Relaxed structures: GaAl3O6

A uniaxial stress strained GaAl3O6 along [11-20]. Positive strain is tensile. The atoms and the rest of the lattice relaxed, so that the only stress is the imposed one.

GaAl3O6 (R3), -2% uniaxial strain along [11-20], relaxed in PBEsol (VASP):
10
Lattice="2.3686 -1.4149 4.395 0.0008 2.799 4.3848 -2.3671 -1.4149 4.3942" pbc="T T T"
Al 0.005 0.005 1.954
Al 0.004 -0.022 4.65
O 0.723 -1.507 5.523
O -1.613 0.089 5.533
O 0.892 1.374 5.52
O -0.94 -1.487 7.688
O 1.712 -0.13 7.68
O -0.763 1.565 7.683
Ga -0.008 -0.006 8.458
Al 0 -0.037 11.18

GaAl3O6 (R3), -1% uniaxial strain along [11-20], relaxed in PBEsol (VASP):
10
Lattice="2.3924 -1.4043 4.384 0.0004 2.7945 4.3793 -2.3916 -1.4043 4.3836" pbc="T T T"
Al 0.002 0.003 1.947
Al 0.002 -0.01 4.643
O 0.73 -1.493 5.513
O -1.631 0.097 5.518
O 0.904 1.376 5.512
O -0.955 -1.471 7.67
O 1.729 -0.119 7.666
O -0.771 1.567 7.668
Ga -0.004 -0.002 8.437
Al 0 -0.017 11.159

GaAl3O6 (R3), +1% uniaxial strain along [11-20], relaxed in PBEsol (VASP):
10
Lattice="2.4398 -1.3862 4.3637 -0.0005 2.7857 4.3682 -2.4408 -1.3862 4.3643" pbc="T T T"
Al -0.002 -0.003 1.935
Al -0.002 0.01 4.63
O 0.741 -1.469 5.494
O -1.669 0.109 5.49
O 0.924 1.379 5.496
O -0.983 -1.445 7.637
O 1.765 -0.102 7.641
O -0.785 1.569 7.639
Ga 0.004 0.002 8.399
Al -0.001 0.016 11.121

GaAl3O6 (R3), +2% uniaxial strain along [11-20], relaxed in PBEsol (VASP):
10
Lattice="2.4634 -1.3781 4.3541 -0.0011 2.7816 4.3628 -2.4656 -1.3781 4.3554" pbc="T T T"
Al -0.005 -0.005 1.929
Al -0.004 0.019 4.624
O 0.747 -1.458 5.486
O -1.689 0.114 5.477
O 0.933 1.38 5.488
O -0.996 -1.433 7.622
O 1.783 -0.094 7.628
O -0.791 1.569 7.626
Ga 0.007 0.004 8.38
Al -0.002 0.031 11.103

GaAl3O6 (R3), +2% uniaxial strain along [11-20], other dimensions held, relaxed in PBEsol (VASP):
10
Lattice="2.4645 -1.395 4.3737 0 2.79 4.3737 -2.4645 -1.395 4.3737" pbc="T T T"
Al -0.003 -0.006 1.937
Al -0.002 0.007 4.641
O 0.748 -1.48 5.508
O -1.688 0.104 5.498
O 0.935 1.378 5.505
O -0.993 -1.456 7.653
O 1.784 -0.111 7.656
O -0.788 1.565 7.651
Ga 0.007 -0.008 8.412
Al 0.001 0.007 11.144
